Tetragonal Pb3ZrHf2O9 from first principles

Pb3ZrHf2O9 was modelled from Pb3ZrTi2O9 (P4mm; itself made from PbTiO3 by substitution) by replacing Ti by Hf.

How was it computed?
The geometry is from PBEsol (420 eV cutoff) under symmetry constraints. Single-point runs followed with the hybrid HSE06 and r2SCAN.

Computing times, on virtual CPUs of a shared Intel Xeon (Granite Rapids) server
Method | k-points | One run
PBEsol | 9×9×3 | 4.6 min on 1 CPU
r2SCAN | 9×9×3 | 6.8 min on 2 CPUs
HSE06 | 5×5×2 | 5.8 min on 2 CPUs
One run is the wall time to compute the 15-atom cell from scratch, at fixed geometry with those k-points, plus any analysis of its bands, orbitals and charges, which differs between methods.

A machine-learned potential finds that this structure, once disturbed, distorts and gains at least 9 meV per atom. The HSE06 k-mesh misses a band edge, which was reached by a step of 0.24 eV along the PBEsol bands. Spin-orbit coupling is left out of the properties listed below, though the crystal holds Pb.

Where are the atoms?
The crystal is tetragonal, P4mm (No. 99), with a = 4.107 Å, c = 12.653 Å. Its sites are O 2c (0, 1/2, 0.1620), 1b (1/2, 1/2, 0.3436), 2c (0, 1/2, 0.4970), 1b (1/2, 1/2, 0.6759), 2c (0, 1/2, 0.8294), 1b (1/2, 1/2, 0.0081); Hf 1b (1/2, 1/2, 0.5198), 1b (1/2, 1/2, 0.8522); Zr 1b (1/2, 1/2, 0.1866); Pb 1a (0, 0, 0.0414), 1a (0, 0, 0.3767), 1a (0, 0, 0.7091).

What does the calculation predict?
Property | Method and value
Band gap (eV) | PBEsol gives 2.14, HSE06 gives 3.23, r2SCAN gives 2.64
Formation energy (eV/atom) | PBEsol gives −2.547
Volume per atom (Å³) | PBEsol gives 14.23
Harmonic-mean electron mass (m_e) | PBEsol gives 0.321

In PBEsol the gap is indirect; the valence edge is mainly O p and Pb s; the conduction edge is mainly Pb p. The machine-learned potential MACE-MPA-0 has no result, as it relaxes the parent to another structure.